Relaxed structures: AgInSe2

One point defect at a time was put into AgInSe2: Ag vacancy; In-on-Ag antisite. The perfect cell has 32 atoms. Its lattice was held, and the atoms relaxed.

A neutral Ag vacancy in AgInSe2 (P4/nmm), 32-atom cell, relaxed in PBEsol (VASP):
{"group": "I4mm", "cell": {"a": 7.828, "c": 22.886}, "sites": [["Ag", "2a", 0, 0, 0.311], ["Ag", "4b", 0, 0.5, 0.3134], ["Ag", "8c", 0.2496, 0.2496, 0.9371], ["In", "2a", 0, 0, 0.0513], ["In", "2a", 0, 0, 0.5552], ["In", "4b", 0, 0.5, 0.0558], ["In", "8c", 0.2497, 0.2497, 0.1962], ["Se", "2a", 0, 0, 0.1739], ["Se", "2a", 0, 0, 0.4398], ["Se", "2a", 0, 0, 0.6796], ["Se", "2a", 0, 0, 0.9374], ["Se", "4b", 0, 0.5, 0.1833], ["Se", "4b", 0, 0.5, 0.4387], ["Se", "8c", 0.2345, 0.2345, 0.3128], ["Se", "8c", 0.2495, 0.2495, 0.5682]]}

A neutral In-on-Ag antisite in AgInSe2 (P4/nmm), 32-atom cell, relaxed in PBEsol (VASP):
{"group": "I4mm", "cell": {"a": 7.828, "c": 22.886}, "sites": [["Ag", "2a", 0, 0, 0.3125], ["Ag", "4b", 0, 0.5, 0.3121], ["Ag", "8c", 0.2498, 0.2498, 0.4374], ["In", "2a", 0, 0, 0.059], ["In", "2a", 0, 0, 0.551], ["In", "2a", 0, 0, 0.8165], ["In", "4b", 0, 0.5, 0.0534], ["In", "8c", 0.2497, 0.2497, 0.694], ["Se", "2a", 0, 0, 0.1882], ["Se", "2a", 0, 0, 0.4342], ["Se", "2a", 0, 0, 0.6864], ["Se", "2a", 0, 0, 0.9384], ["Se", "4b", 0, 0.5, 0.1822], ["Se", "4b", 0, 0.5, 0.4371], ["Se", "8c", 0.2492, 0.2492, 0.5671], ["Se", "8c", 0.2497, 0.2497, 0.3126]]}
